Relaxed structures: Sb2Se2Te

The amount of Si in Sb2Se2Te was varied, by putting it in place of one Te atom in cells of 35 and 20 atoms. In each cell the atoms and the lattice relaxed.

Sb2Se2Te (R3m), relaxed in vdW-DF2 (SIESTA):
{"group": "R3m", "cell": {"a": 4.355, "c": 30.31}, "sites": [["Sb", "3a", 0, 0, 0.0035], ["Sb", "3a", 0, 0, 0.2091], ["Se", "3a", 0, 0, 0.605], ["Se", "3a", 0, 0, 0.8242], ["Te", "3a", 0, 0, 0.3965]]}

Si substituting for Te in Sb2Se2Te (R3m), 14.3% Si, relaxed in r2SCAN+D3(BJ) (our DFT code):
{"group": "R3", "cell": {"a": 10.816, "c": 29.258}, "sites": [["Sb", "3a", 0, 0, 0.0671], ["Sb", "3a", 0, 0, 0.8549], ["Sb", "9b", 0.0424, 0.8072, 0.734], ["Sb", "9b", 0.0491, 0.8089, 0.5224], ["Sb", "9b", 0.1465, 0.4239, 0.0657], ["Sb", "9b", 0.1555, 0.4449, 0.8717], ["Se", "3a", 0, 0, 0.4621], ["Se", "3a", 0, 0, 0.6803], ["Se", "9b", 0.0437, 0.8112, 0.3463], ["Se", "9b", 0.0477, 0.8025, 0.127], ["Se", "9b", 0.1422, 0.4315, 0.461], ["Se", "9b", 0.1457, 0.4334, 0.6821], ["Si", "3a", 0, 0, 0.256], ["Te", "9b", 0.044, 0.8096, 0.9193], ["Te", "9b", 0.1477, 0.4324, 0.2531]]}

Si substituting for Te in Sb2Se2Te (R3m), 14.3% Si, relaxed in rVV10 (our DFT code):
{"group": "R3", "cell": {"a": 11.09, "c": 29.185}, "sites": [["Sb", "3a", 0, 0, 0.0771], ["Sb", "3a", 0, 0, 0.2854], ["Sb", "9b", 0.0445, 0.2234, 0.9381], ["Sb", "9b", 0.0537, 0.2412, 0.7449], ["Sb", "9b", 0.1412, 0.7105, 0.0764], ["Sb", "9b", 0.142, 0.715, 0.2847], ["Se", "3a", 0, 0, 0.4649], ["Se", "3a", 0, 0, 0.6809], ["Se", "9b", 0.0437, 0.2351, 0.3486], ["Se", "9b", 0.0471, 0.2347, 0.13], ["Se", "9b", 0.1362, 0.7138, 0.6824], ["Se", "9b", 0.1467, 0.711, 0.4655], ["Si", "3a", 0, 0, 0.8872], ["Te", "9b", 0.0487, 0.2355, 0.5539], ["Te", "9b", 0.1428, 0.7116, 0.8876]]}

Si substituting for Te in Sb2Se2Te (R3m), 14.3% Si, relaxed in HSE06+D3(BJ) (VASP):
{"group": "R3", "cell": {"a": 10.622, "c": 28.271}, "sites": [["Sb", "3a", 0, 0, 0.3617], ["Sb", "3a", 0, 0, 0.5718], ["Sb", "9b", 0.0443, 0.2222, 0.2242], ["Sb", "9b", 0.0528, 0.2412, 0.0305], ["Sb", "9b", 0.141, 0.7107, 0.362], ["Sb", "9b", 0.1429, 0.7163, 0.5709], ["Se", "3a", 0, 0, 0.7508], ["Se", "3a", 0, 0, 0.9672], ["Se", "9b", 0.0415, 0.2364, 0.634], ["Se", "9b", 0.0488, 0.2363, 0.4162], ["Se", "9b", 0.1382, 0.714, 0.9681], ["Se", "9b", 0.1461, 0.7112, 0.7519], ["Si", "3a", 0, 0, 0.1696], ["Te", "9b", 0.0483, 0.2346, 0.8394], ["Te", "9b", 0.1435, 0.7111, 0.173]]}

Si substituting for Te in Sb2Se2Te (R3m), 14.3% Si, relaxed in vdW-DF2 (SIESTA):
{"group": "R3", "cell": {"a": 11.502, "c": 30.147}, "sites": [["Sb", "3a", 0, 0, 0.0784], ["Sb", "3a", 0, 0, 0.285], ["Sb", "9b", 0.0452, 0.2278, 0.9388], ["Sb", "9b", 0.0566, 0.2415, 0.7448], ["Sb", "9b", 0.1402, 0.7123, 0.2845], ["Sb", "9b", 0.1419, 0.7099, 0.076], ["Se", "3a", 0, 0, 0.4637], ["Se", "3a", 0, 0, 0.6803], ["Se", "9b", 0.0443, 0.2323, 0.1289], ["Se", "9b", 0.0459, 0.2332, 0.3491], ["Se", "9b", 0.134, 0.7139, 0.682], ["Se", "9b", 0.1473, 0.7114, 0.4639], ["Si", "3a", 0, 0, 0.8917], ["Te", "9b", 0.0488, 0.2362, 0.5546], ["Te", "9b", 0.142, 0.712, 0.8884]]}

Si substituting for Te in Sb2Se2Te (R3m), 25% Si, relaxed in r2SCAN+D3(BJ) (our DFT code):
{"group": "R3m", "cell": {"a": 8.136, "c": 29.035}, "sites": [["Sb", "3a", 0, 0, 0.005], ["Sb", "3a", 0, 0, 0.7991], ["Sb", "9b", 0.1669, 0.3337, 0.1219], ["Sb", "9b", 0.1733, 0.3465, 0.3218], ["Se", "3a", 0, 0, 0.1754], ["Se", "3a", 0, 0, 0.3961], ["Se", "9b", 0.0011, 0.5005, 0.1795], ["Se", "9b", 0.1685, 0.3369, 0.7299], ["Si", "3a", 0, 0, 0.6067], ["Te", "9b", 0.0079, 0.5039, 0.6018]]}

Si substituting for Te in Sb2Se2Te (R3m), 25% Si, relaxed in rVV10 (our DFT code):
{"group": "R3m", "cell": {"a": 8.347, "c": 29.0}, "sites": [["Sb", "3a", 0, 0, 0.2013], ["Sb", "3a", 0, 0, 0.9984], ["Sb", "9b", 0.0007, 0.5003, 0.2103], ["Sb", "9b", 0.0135, 0.5068, 0.012], ["Se", "3a", 0, 0, 0.6037], ["Se", "3a", 0, 0, 0.8219], ["Se", "9b", 0.0024, 0.5012, 0.6033], ["Se", "9b", 0.1682, 0.3364, 0.1519], ["Si", "3a", 0, 0, 0.3947], ["Te", "9b", 0.1697, 0.3394, 0.7336]]}

Si substituting for Te in Sb2Se2Te (R3m), 25% Si, relaxed in HSE06+D3(BJ) (VASP):
{"group": "R3m", "cell": {"a": 7.995, "c": 27.905}, "sites": [["Sb", "3a", 0, 0, 0.2029], ["Sb", "3a", 0, 0, 0.9998], ["Sb", "9b", 0.0029, 0.5014, 0.2099], ["Sb", "9b", 0.0169, 0.5085, 0.0111], ["Se", "3a", 0, 0, 0.6036], ["Se", "3a", 0, 0, 0.8206], ["Se", "9b", 0.1671, 0.3341, 0.9365], ["Se", "9b", 0.1689, 0.3379, 0.151], ["Si", "3a", 0, 0, 0.3983], ["Te", "9b", 0.1693, 0.3386, 0.7342]]}

Si substituting for Te in Sb2Se2Te (R3m), 25% Si, relaxed in vdW-DF2 (SIESTA):
{"group": "R3m", "cell": {"a": 8.658, "c": 30.095}, "sites": [["Sb", "3a", 0, 0, 0.1999], ["Sb", "3a", 0, 0, 0.9971], ["Sb", "9b", 0.0082, 0.5041, 0.0123], ["Sb", "9b", 0.1675, 0.3349, 0.5443], ["Se", "3a", 0, 0, 0.6029], ["Se", "3a", 0, 0, 0.8237], ["Se", "9b", 0.0009, 0.5005, 0.8201], ["Se", "9b", 0.0069, 0.5035, 0.6035], ["Si", "3a", 0, 0, 0.391], ["Te", "9b", 0.1693, 0.3386, 0.7327]]}
